Relaxed structures: GaAl2N3

A uniaxial stress strained GaAl2N3 along [100]. Positive strain is tensile. Indices refer to the conventional cell of the ordered crystal (I4/mmm). On the cubic axes of the simpler crystal in which Al and Ga aren't told apart, [100] is of the type <110>. The atoms and the rest of the lattice relaxed, so that the only stress is the imposed one.

GaAl2N3 (I4/mmm), relaxed in PBEsol (Quantum ESPRESSO):
{"group": "I4/mmm", "cell": {"a": 2.906, "c": 12.348}, "sites": [["Al", "4e", 0, 0, 0.1675], ["Ga", "2b", 0, 0, 0.5], ["N", "2a", 0, 0, 0], ["N", "4e", 0, 0, 0.3307]]}

GaAl2N3 (I4/mmm), relaxed in revTPSS (VASP):
{"group": "I4/mmm", "cell": {"a": 2.912, "c": 12.373}, "sites": [["Al", "4e", 0, 0, 0.1673], ["Ga", "2b", 0, 0, 0.5], ["N", "2a", 0, 0, 0], ["N", "4e", 0, 0, 0.3305]]}

GaAl2N3 (I4/mmm), +1% uniaxial strain along [100], relaxed in PBEsol (Quantum ESPRESSO):
{"group": "Immm", "cell": {"a": 2.909, "b": 2.935, "c": 12.291}, "sites": [["Al", "4i", 0, 0, 0.1674], ["Ga", "2c", 0, 0, 0.5], ["N", "2a", 0, 0, 0], ["N", "4i", 0, 0, 0.3307]]}

GaAl2N3 (I4/mmm), +1% uniaxial strain along [100], relaxed in revTPSS (VASP):
{"group": "Immm", "cell": {"a": 2.916, "b": 2.941, "c": 12.315}, "sites": [["Al", "4i", 0, 0, 0.1672], ["Ga", "2c", 0, 0, 0.5], ["N", "2a", 0, 0, 0], ["N", "4i", 0, 0, 0.3306]]}

GaAl2N3 (I4/mmm), +2% uniaxial strain along [100], relaxed in PBEsol (Quantum ESPRESSO):
{"group": "Immm", "cell": {"a": 2.913, "b": 2.964, "c": 12.235}, "sites": [["Al", "4i", 0, 0, 0.1673], ["Ga", "2c", 0, 0, 0.5], ["N", "2a", 0, 0, 0], ["N", "4i", 0, 0, 0.3307]]}

GaAl2N3 (I4/mmm), +2% uniaxial strain along [100], relaxed in revTPSS (VASP):
{"group": "Immm", "cell": {"a": 2.919, "b": 2.971, "c": 12.258}, "sites": [["Al", "4i", 0, 0, 0.1671], ["Ga", "2c", 0, 0, 0.5], ["N", "2a", 0, 0, 0], ["N", "4i", 0, 0, 0.3306]]}

GaAl2N3 (I4/mmm), +3% uniaxial strain along [100], relaxed in PBEsol (Quantum ESPRESSO):
{"group": "Immm", "cell": {"a": 2.917, "b": 2.993, "c": 12.179}, "sites": [["Al", "4i", 0, 0, 0.1672], ["Ga", "2c", 0, 0, 0.5], ["N", "2a", 0, 0, 0], ["N", "4i", 0, 0, 0.3308]]}

GaAl2N3 (I4/mmm), +3% uniaxial strain along [100], relaxed in revTPSS (VASP):
{"group": "Immm", "cell": {"a": 2.924, "b": 3.0, "c": 12.201}, "sites": [["Al", "4i", 0, 0, 0.167], ["Ga", "2c", 0, 0, 0.5], ["N", "2a", 0, 0, 0], ["N", "4i", 0, 0, 0.3306]]}

GaAl2N3 (I4/mmm), +3% uniaxial strain along [100], other dimensions held, relaxed in PBEsol (Quantum ESPRESSO):
{"group": "Immm", "cell": {"a": 2.906, "b": 2.993, "c": 12.348}, "sites": [["Al", "4i", 0, 0, 0.1674], ["Ga", "2c", 0, 0, 0.5], ["N", "2a", 0, 0, 0], ["N", "4i", 0, 0, 0.3307]]}

GaAl2N3 (I4/mmm), +3% uniaxial strain along [100], other dimensions held, relaxed in revTPSS (VASP):
{"group": "Immm", "cell": {"a": 2.912, "b": 3.0, "c": 12.373}, "sites": [["Al", "4i", 0, 0, 0.1672], ["Ga", "2c", 0, 0, 0.5], ["N", "2a", 0, 0, 0], ["N", "4i", 0, 0, 0.3305]]}
